Relaxed structures: V3Cu2

In V3Cu2, one Cu atom in 10 was replaced by Ni, Zn or Pd. All runs used one cell of 25 atoms, in which the atoms and the lattice relaxed.

V3Cu2 (I4/mmm), relaxed in PBEsol (our DFT code):
{"group": "I4/mmm", "cell": {"a": 2.996, "c": 13.743}, "sites": [["Cu", "4e", 0, 0, 0.2039], ["V", "2a", 0, 0, 0], ["V", "4e", 0, 0, 0.4001]]}

V3Cu2 (I4/mmm), relaxed in BEEF-vdW (VASP):
{"group": "I4/mmm", "cell": {"a": 3.045, "c": 14.015}, "sites": [["Cu", "4e", 0, 0, 0.2032], ["V", "2a", 0, 0, 0], ["V", "4e", 0, 0, 0.4014]]}

V3Cu2 (I4/mmm), relaxed in r2SCAN+rVV10 (our DFT code):
{"group": "I4/mmm", "cell": {"a": 3.002, "c": 13.791}, "sites": [["Cu", "4e", 0, 0, 0.2041], ["V", "2a", 0, 0, 0], ["V", "4e", 0, 0, 0.3994]]}

Ni substituting for Cu in V3Cu2 (I4/mmm), 1 in 10, relaxed in r2SCAN (our DFT code):
{"group": "I4", "cell": {"a": 6.72, "c": 13.832}, "sites": [["Cu", "2a", 0, 0, 0.4043], ["Cu", "8c", 0.0985, 0.6988, 0.4958], ["Cu", "8c", 0.1006, 0.702, 0.9039], ["Ni", "2a", 0, 0, 0.0009], ["V", "2a", 0, 0, 0.2019], ["V", "2a", 0, 0, 0.5995], ["V", "2a", 0, 0, 0.8025], ["V", "8c", 0.099, 0.7044, 0.0982], ["V", "8c", 0.0992, 0.6992, 0.3002], ["V", "8c", 0.0999, 0.7, 0.6997]]}

Ni substituting for Cu in V3Cu2 (I4/mmm), 1 in 10, relaxed in PBEsol (our DFT code):
{"group": "I4", "cell": {"a": 6.686, "c": 13.743}, "sites": [["Cu", "2a", 0, 0, 0.4041], ["Cu", "8c", 0.0986, 0.6989, 0.4959], ["Cu", "8c", 0.1005, 0.7019, 0.9038], ["Ni", "2a", 0, 0, 0.0007], ["V", "2a", 0, 0, 0.2017], ["V", "2a", 0, 0, 0.6], ["V", "2a", 0, 0, 0.802], ["V", "8c", 0.099, 0.7042, 0.0986], ["V", "8c", 0.0993, 0.6992, 0.2997], ["V", "8c", 0.1, 0.7, 0.6997]]}

Ni substituting for Cu in V3Cu2 (I4/mmm), 1 in 10, relaxed in BEEF-vdW (VASP):
{"group": "I4", "cell": {"a": 6.793, "c": 14.013}, "sites": [["Cu", "2a", 0, 0, 0.4033], ["Cu", "8c", 0.0983, 0.6988, 0.4966], ["Cu", "8c", 0.1004, 0.7025, 0.9032], ["Ni", "2a", 0, 0, 0.0018], ["V", "2a", 0, 0, 0.2018], ["V", "2a", 0, 0, 0.6012], ["V", "2a", 0, 0, 0.8006], ["V", "8c", 0.099, 0.7045, 0.0999], ["V", "8c", 0.0993, 0.699, 0.2984], ["V", "8c", 0.1001, 0.7, 0.6997]]}

Ni substituting for Cu in V3Cu2 (I4/mmm), 1 in 10, relaxed in r2SCAN+rVV10 (our DFT code):
{"group": "I4", "cell": {"a": 6.7, "c": 13.789}, "sites": [["Cu", "2a", 0, 0, 0.4044], ["Cu", "8c", 0.0986, 0.6988, 0.4957], ["Cu", "8c", 0.1006, 0.7018, 0.904], ["Ni", "2a", 0, 0, 0.0006], ["V", "2a", 0, 0, 0.2019], ["V", "2a", 0, 0, 0.5993], ["V", "2a", 0, 0, 0.8028], ["V", "8c", 0.099, 0.7042, 0.098], ["V", "8c", 0.0993, 0.6993, 0.3004], ["V", "8c", 0.0999, 0.7, 0.6997]]}

Zn substituting for Cu in V3Cu2 (I4/mmm), 1 in 10, relaxed in r2SCAN (our DFT code):
{"group": "I4", "cell": {"a": 6.742, "c": 13.887}, "sites": [["Cu", "2a", 0, 0, 0.4038], ["Cu", "8c", 0.0997, 0.6973, 0.9037], ["Cu", "8c", 0.1011, 0.701, 0.4962], ["V", "2a", 0, 0, 0.1984], ["V", "2a", 0, 0, 0.5996], ["V", "2a", 0, 0, 0.7974], ["V", "8c", 0.1, 0.7, 0.7003], ["V", "8c", 0.1006, 0.7011, 0.3001], ["V", "8c", 0.101, 0.6954, 0.1012], ["Zn", "2a", 0, 0, 0.9951]]}

Zn substituting for Cu in V3Cu2 (I4/mmm), 1 in 10, relaxed in PBEsol (our DFT code):
{"group": "I4", "cell": {"a": 6.708, "c": 13.794}, "sites": [["Cu", "2a", 0, 0, 0.4036], ["Cu", "8c", 0.0997, 0.6973, 0.9036], ["Cu", "8c", 0.1011, 0.701, 0.4963], ["V", "2a", 0, 0, 0.1986], ["V", "2a", 0, 0, 0.6], ["V", "2a", 0, 0, 0.7971], ["V", "8c", 0.1, 0.7, 0.7003], ["V", "8c", 0.1006, 0.7011, 0.2997], ["V", "8c", 0.101, 0.6956, 0.1016], ["Zn", "2a", 0, 0, 0.9951]]}

Zn substituting for Cu in V3Cu2 (I4/mmm), 1 in 10, relaxed in BEEF-vdW (VASP):
{"group": "I4", "cell": {"a": 6.818, "c": 14.073}, "sites": [["Cu", "2a", 0, 0, 0.4029], ["Cu", "8c", 0.0997, 0.6971, 0.9027], ["Cu", "8c", 0.1012, 0.701, 0.4971], ["V", "2a", 0, 0, 0.1986], ["V", "2a", 0, 0, 0.6014], ["V", "2a", 0, 0, 0.7962], ["V", "8c", 0.1, 0.7, 0.7003], ["V", "8c", 0.1005, 0.7013, 0.2983], ["V", "8c", 0.101, 0.6954, 0.1028], ["Zn", "2a", 0, 0, 0.9961]]}

Zn substituting for Cu in V3Cu2 (I4/mmm), 1 in 10, relaxed in r2SCAN+rVV10 (our DFT code):
{"group": "I4", "cell": {"a": 6.722, "c": 13.841}, "sites": [["Cu", "2a", 0, 0, 0.4039], ["Cu", "8c", 0.0997, 0.6974, 0.9038], ["Cu", "8c", 0.1011, 0.701, 0.4961], ["V", "2a", 0, 0, 0.1984], ["V", "2a", 0, 0, 0.5994], ["V", "2a", 0, 0, 0.7977], ["V", "8c", 0.1, 0.7, 0.7003], ["V", "8c", 0.1005, 0.701, 0.3003], ["V", "8c", 0.101, 0.6955, 0.1009], ["Zn", "2a", 0, 0, 0.995]]}

Pd substituting for Cu in V3Cu2 (I4/mmm), 1 in 10, relaxed in r2SCAN (our DFT code):
{"group": "I4", "cell": {"a": 6.747, "c": 13.923}, "sites": [["Cu", "2a", 0, 0, 0.4044], ["Cu", "8c", 0.1013, 0.6861, 0.902], ["Cu", "8c", 0.1049, 0.7023, 0.4965], ["Pd", "2a", 0, 0, 0.9956], ["V", "2a", 0, 0, 0.2028], ["V", "2a", 0, 0, 0.5995], ["V", "2a", 0, 0, 0.8022], ["V", "8c", 0.0997, 0.6964, 0.1006], ["V", "8c", 0.1, 0.7001, 0.7002], ["V", "8c", 0.1039, 0.7022, 0.2996]]}

Pd substituting for Cu in V3Cu2 (I4/mmm), 1 in 10, relaxed in PBEsol (our DFT code):
{"group": "I4", "cell": {"a": 6.712, "c": 13.835}, "sites": [["Cu", "2a", 0, 0, 0.4043], ["Cu", "8c", 0.1011, 0.6862, 0.9018], ["Cu", "8c", 0.1053, 0.7023, 0.4967], ["Pd", "2a", 0, 0, 0.9958], ["V", "2a", 0, 0, 0.2026], ["V", "2a", 0, 0, 0.6001], ["V", "2a", 0, 0, 0.8018], ["V", "8c", 0.0997, 0.6961, 0.101], ["V", "8c", 0.1, 0.7002, 0.7002], ["V", "8c", 0.1038, 0.7023, 0.2991]]}

Pd substituting for Cu in V3Cu2 (I4/mmm), 1 in 10, relaxed in BEEF-vdW (VASP):
{"group": "I4", "cell": {"a": 6.818, "c": 14.119}, "sites": [["Cu", "2a", 0, 0, 0.0036], ["Cu", "8c", 0.1012, 0.6875, 0.501], ["Cu", "8c", 0.1044, 0.7018, 0.0974], ["Pd", "2a", 0, 0, 0.5967], ["V", "2a", 0, 0, 0.2016], ["V", "2a", 0, 0, 0.4006], ["V", "2a", 0, 0, 0.8025], ["V", "8c", 0.0999, 0.6964, 0.7024], ["V", "8c", 0.1, 0.7002, 0.3003], ["V", "8c", 0.1036, 0.7022, 0.8977]]}

Pd substituting for Cu in V3Cu2 (I4/mmm), 1 in 10, relaxed in r2SCAN+rVV10 (our DFT code):
{"group": "I4", "cell": {"a": 6.727, "c": 13.878}, "sites": [["Cu", "2a", 0, 0, 0.4045], ["Cu", "8c", 0.1013, 0.686, 0.9021], ["Cu", "8c", 0.105, 0.7023, 0.4964], ["Pd", "2a", 0, 0, 0.9954], ["V", "2a", 0, 0, 0.2028], ["V", "2a", 0, 0, 0.5993], ["V", "2a", 0, 0, 0.8024], ["V", "8c", 0.0997, 0.6963, 0.1004], ["V", "8c", 0.1, 0.7001, 0.7002], ["V", "8c", 0.104, 0.7022, 0.2998]]}
